Relaxed structures: CdZnTe2

Films of CdZnTe2 with (11-20) faces were cut to different thicknesses. Each has the bulk's composition, and bare surfaces. The in-plane lattice was held at the bulk's, and all atoms relaxed.

The (11-20) surface of CdZnTe2 (P3m1), 4.5 Å film, relaxed in PBE (Quantum ESPRESSO):
8
Lattice="7.4631 0 0 0 7.8135 0 0 0 15.2545" pbc="T T F"
Te 4.906 6.447 6.156
Te 0.964 3.962 6.408
Zn 7.283 6.182 7.228
Cd 3.609 4.244 7.321
Cd 3.609 0.337 7.933
Zn 7.283 2.275 8.027
Te 0.964 0.056 8.846
Te 4.906 2.541 9.098

The (11-20) surface of CdZnTe2 (P3m1), 6.8 Å film, relaxed in PBE (Quantum ESPRESSO):
12
Lattice="7.4631 0 0 0 7.8135 0 0 0 17.5091" pbc="T T F"
Te 4.842 6.679 6.24
Te 0.853 3.792 6.423
Cd 3.55 4.313 6.924
Zn 7.25 6.094 7.061
Te 4.86 2.581 8.755
Zn 0.137 2.702 8.755
Cd 3.89 7.66 8.755
Te 0.948 7.81 8.755
Zn 7.25 6.094 10.448
Cd 3.55 4.313 10.585
Te 0.853 3.792 11.086
Te 4.842 6.679 11.269

The (11-20) surface of CdZnTe2 (P3m1), 9.0 Å film, relaxed in PBE (Quantum ESPRESSO):
16
Lattice="7.4631 0 0 0 7.8135 0 0 0 19.7636" pbc="T T F"
Te 4.833 6.625 6.134
Te 0.845 3.831 6.473
Cd 3.529 4.341 7.048
Zn 7.193 6.107 7.122
Cd 3.815 7.728 8.536
Zn 0.093 2.642 8.724
Te 0.916 0.002 8.776
Te 4.837 2.583 8.822
Te 4.837 6.49 10.942
Te 0.916 3.908 10.988
Zn 0.093 6.549 11.04
Cd 3.815 3.821 11.228
Zn 7.193 2.201 12.642
Cd 3.529 0.434 12.716
Te 0.845 7.738 13.291
Te 4.833 2.718 13.63
